Computed properties of Sr2PdZn (R3m)

This crystal was derived from Sr2PtZn (R3m) by replacing Pt by Pd.

Method
Our DFT code relaxed the cell in r2SCAN, with our DFT code's soft PAW datasets, plane waves to 500 eV, Gaussian smearing of 0.1 eV. A copy was also relaxed with the hybrid HSE06 (our DFT code).

Computing times, on virtual CPUs of a shared AMD EPYC server
Method | k-points | One run
r2SCAN (our DFT code) | 11×11×11 | 2.2 min on 1 CPU
r2SCAN+rVV10+SOC (our DFT code) | 11×11×11 | 2.9 min on 6 CPUs
HSE06 (our DFT code) | 9×9×9 | 76 s on 8 CPUs
One run is the wall time to compute the 4-atom cell from scratch, at fixed geometry with those k-points, plus any analysis of its bands, orbitals and charges, which differs between methods.

The plasma energy is the unscreened one, from the bands' slopes on the Fermi surface, which was sampled on a fine grid of its own, and not on the k-mesh. It is not the plasmon's energy, which is shifted by transitions between bands. Among metals that have been measured, Drude fits to optical data mostly come within 10% of such values for simple and noble metals. They are up to about 40% lower for transition metals and their compounds, and lower still for strongly correlated ones. The mean over directions is a root mean square. The resistivity is only the part that phonons cause in a perfect, ordered crystal, by the Boltzmann equation with harmonic phonons and no thermal expansion. In tests, half of 74 compounds measured 1.1 to 2 times r2SCAN's value, or 1.2 to 2.1 times PBEsol's, in part from their defects. A quarter measured more, carbides often several times as much, and a few about a third less than was computed. The mean over directions is the inverse of the mean conductivity, and is near a polycrystal's value. HSE06 tends to make a metal's bands too wide and its moments too large, so a GGA is often nearer to measurement.

Structure
The crystal is trigonal (R3m). Its primitive cell in JSON:
{"lattice_angstrom": [[-4.4164, 0.0, 0.0], [2.2082, -3.8247, 0.0], [2.2082, 1.2749, 7.9051]], "species": ["Zn", "Sr", "Sr", "Pd"], "fractional": [[0.4951, 0.2475, 0.7426], [0.0012, 0.0006, 0.0018], [0.6564, 0.8282, 0.4846], [0.163, 0.5815, 0.7445]]}

Properties
Formation energy (eV/atom): r2SCAN gives −0.485, HSE06 gives −0.511
Volume per atom (Å³): r2SCAN gives 33.38, HSE06 gives 34.07
Resistivity from phonons at 300 K (mean over directions), in μΩ cm: r2SCAN gives 13.5
Drude plasma energy (mean over directions), in eV: r2SCAN gives 4.07

It has no band gap in r2SCAN. It has none in HSE06 either. Local-orbital LDA in the program SIESTA disagrees on the volume per atom, giving 30.13 Å³.

Stability
At 0 K, r2SCAN finds no imaginary vibration in a supercell of 256 atoms.